Relaxed structures: HfRuSb

One point defect at a time was put into HfRuSb: Sb-on-Ru antisite; Hf-on-Sb antisite; Hf vacancy. The perfect cell has 24 atoms. Its lattice was held, and the atoms relaxed.

HfRuSb (F-43m), relaxed in r2SCAN (our DFT code):
{"group": "F-43m", "cell": {"a": 6.284}, "sites": [["Hf", "4a", 0, 0, 0], ["Ru", "4d", 0.25, 0.25, 0.75], ["Sb", "4b", 0, 0, 0.5]]}

HfRuSb (F-43m), relaxed in PBEsol (Quantum ESPRESSO):
{"group": "F-43m", "cell": {"a": 6.243}, "sites": [["Hf", "4a", 0, 0, 0], ["Ru", "4d", 0.25, 0.25, 0.75], ["Sb", "4b", 0, 0, 0.5]]}

HfRuSb (F-43m), relaxed in SOGGA (VASP):
{"group": "F-43m", "cell": {"a": 6.224}, "sites": [["Hf", "4a", 0, 0, 0], ["Ru", "4d", 0.25, 0.25, 0.75], ["Sb", "4b", 0, 0, 0.5]]}

HfRuSb (F-43m), relaxed in PBEsol+SOC (our DFT code):
{"group": "F-43m", "cell": {"a": 6.245}, "sites": [["Hf", "4a", 0, 0, 0], ["Ru", "4d", 0.25, 0.25, 0.75], ["Sb", "4b", 0, 0, 0.5]]}

A neutral Sb-on-Ru antisite in HfRuSb (F-43m), 24-atom cell, relaxed in r2SCAN (our DFT code):
{"group": "F-43m", "cell": {"a": 12.567}, "sites": [["Hf", "16e", 0.1158, 0.1158, 0.6158], ["Hf", "16e", 0.1292, 0.1292, 0.1292], ["Ru", "4c", 0.25, 0.25, 0.25], ["Ru", "24f", 0, 0, 0.2501], ["Sb", "4d", 0.25, 0.25, 0.75], ["Sb", "16e", 0.1108, 0.1108, 0.8892], ["Sb", "16e", 0.1268, 0.1268, 0.3732]]}

A neutral Sb-on-Ru antisite in HfRuSb (F-43m), 24-atom cell, relaxed in PBEsol (Quantum ESPRESSO):
{"group": "F-43m", "cell": {"a": 12.486}, "sites": [["Hf", "16e", 0.116, 0.116, 0.616], ["Hf", "16e", 0.1291, 0.1291, 0.1291], ["Ru", "4c", 0.25, 0.25, 0.25], ["Ru", "24f", 0, 0, 0.2505], ["Sb", "4d", 0.25, 0.25, 0.75], ["Sb", "16e", 0.1111, 0.1111, 0.8889], ["Sb", "16e", 0.1268, 0.1268, 0.3732]]}

A neutral Sb-on-Ru antisite in HfRuSb (F-43m), 24-atom cell, relaxed in SOGGA (VASP):
{"group": "F-43m", "cell": {"a": 12.448}, "sites": [["Hf", "16e", 0.116, 0.116, 0.616], ["Hf", "16e", 0.1291, 0.1291, 0.1291], ["Ru", "4c", 0.25, 0.25, 0.25], ["Ru", "24f", 0, 0, 0.2504], ["Sb", "4d", 0.25, 0.25, 0.75], ["Sb", "16e", 0.1111, 0.1111, 0.8889], ["Sb", "16e", 0.1269, 0.1269, 0.3731]]}

A neutral Sb-on-Ru antisite in HfRuSb (F-43m), 24-atom cell, relaxed in PBEsol+SOC (our DFT code):
{"group": "F-43m", "cell": {"a": 12.49}, "sites": [["Hf", "16e", 0.1161, 0.1161, 0.6161], ["Hf", "16e", 0.1291, 0.1291, 0.1291], ["Ru", "4c", 0.25, 0.25, 0.25], ["Ru", "24f", 0, 0, 0.2504], ["Sb", "4d", 0.25, 0.25, 0.75], ["Sb", "16e", 0.111, 0.111, 0.889], ["Sb", "16e", 0.1268, 0.1268, 0.3732]]}

A neutral Hf-on-Sb antisite in HfRuSb (F-43m), 24-atom cell, relaxed in r2SCAN (our DFT code):
{"group": "F-43m", "cell": {"a": 12.567}, "sites": [["Hf", "4a", 0, 0, 0], ["Hf", "4b", 0, 0, 0.5], ["Hf", "4d", 0.25, 0.25, 0.75], ["Hf", "24g", 0.0049, 0.25, 0.25], ["Ru", "16e", 0.1254, 0.1254, 0.1254], ["Ru", "16e", 0.1279, 0.1279, 0.6279], ["Sb", "4c", 0.25, 0.25, 0.25], ["Sb", "24f", 0, 0, 0.2472]]}

A neutral Hf-on-Sb antisite in HfRuSb (F-43m), 24-atom cell, relaxed in PBEsol (Quantum ESPRESSO):
{"group": "F-43m", "cell": {"a": 12.486}, "sites": [["Hf", "4a", 0, 0, 0], ["Hf", "4b", 0, 0, 0.5], ["Hf", "4d", 0.25, 0.25, 0.75], ["Hf", "24g", 0.0046, 0.25, 0.25], ["Ru", "16e", 0.1254, 0.1254, 0.1254], ["Ru", "16e", 0.128, 0.128, 0.628], ["Sb", "4c", 0.25, 0.25, 0.25], ["Sb", "24f", 0, 0, 0.2475]]}

A neutral Hf-on-Sb antisite in HfRuSb (F-43m), 24-atom cell, relaxed in SOGGA (VASP):
{"group": "F-43m", "cell": {"a": 12.448}, "sites": [["Hf", "4a", 0, 0, 0], ["Hf", "4b", 0, 0, 0.5], ["Hf", "4d", 0.25, 0.25, 0.75], ["Hf", "24g", 0.0046, 0.25, 0.25], ["Ru", "16e", 0.1253, 0.1253, 0.1253], ["Ru", "16e", 0.1278, 0.1278, 0.6278], ["Sb", "4c", 0.25, 0.25, 0.25], ["Sb", "24f", 0, 0, 0.2474]]}

A neutral Hf-on-Sb antisite in HfRuSb (F-43m), 24-atom cell, relaxed in PBEsol+SOC (our DFT code):
{"group": "F-43m", "cell": {"a": 12.49}, "sites": [["Hf", "4a", 0, 0, 0], ["Hf", "4b", 0, 0, 0.5], ["Hf", "4d", 0.25, 0.25, 0.75], ["Hf", "24g", 0.0044, 0.25, 0.25], ["Ru", "16e", 0.1254, 0.1254, 0.1254], ["Ru", "16e", 0.1279, 0.1279, 0.6279], ["Sb", "4c", 0.25, 0.25, 0.25], ["Sb", "24f", 0, 0, 0.2475]]}

A neutral Hf vacancy in HfRuSb (F-43m), 24-atom cell, relaxed in r2SCAN (our DFT code):
{"group": "F-43m", "cell": {"a": 12.567}, "sites": [["Hf", "4b", 0, 0, 0.5], ["Hf", "24g", 0.0012, 0.25, 0.25], ["Ru", "16e", 0.1238, 0.1238, 0.1238], ["Ru", "16e", 0.1255, 0.1255, 0.6255], ["Sb", "4c", 0.25, 0.25, 0.25], ["Sb", "4d", 0.25, 0.25, 0.75], ["Sb", "24f", 0, 0, 0.2524]]}

A neutral Hf vacancy in HfRuSb (F-43m), 24-atom cell, relaxed in PBEsol (Quantum ESPRESSO):
{"group": "F-43m", "cell": {"a": 12.486}, "sites": [["Hf", "4b", 0, 0, 0.5], ["Hf", "24g", 0.0011, 0.25, 0.25], ["Ru", "16e", 0.1237, 0.1237, 0.1237], ["Ru", "16e", 0.1254, 0.1254, 0.6254], ["Sb", "4c", 0.25, 0.25, 0.25], ["Sb", "4d", 0.25, 0.25, 0.75], ["Sb", "24f", 0, 0, 0.2519]]}

A neutral Hf vacancy in HfRuSb (F-43m), 24-atom cell, relaxed in SOGGA (VASP):
{"group": "F-43m", "cell": {"a": 12.448}, "sites": [["Hf", "4b", 0, 0, 0.5], ["Hf", "24g", 0.0011, 0.25, 0.25], ["Ru", "16e", 0.1233, 0.1233, 0.1233], ["Ru", "16e", 0.1254, 0.1254, 0.6254], ["Sb", "4c", 0.25, 0.25, 0.25], ["Sb", "4d", 0.25, 0.25, 0.75], ["Sb", "24f", 0, 0, 0.2522]]}

A neutral Hf vacancy in HfRuSb (F-43m), 24-atom cell, relaxed in PBEsol+SOC (our DFT code):
{"group": "F-43m", "cell": {"a": 12.49}, "sites": [["Hf", "4b", 0, 0, 0.5], ["Hf", "24g", 0.0011, 0.25, 0.25], ["Ru", "16e", 0.1237, 0.1237, 0.1237], ["Ru", "16e", 0.1255, 0.1255, 0.6255], ["Sb", "4c", 0.25, 0.25, 0.25], ["Sb", "4d", 0.25, 0.25, 0.75], ["Sb", "24f", 0, 0, 0.2521]]}
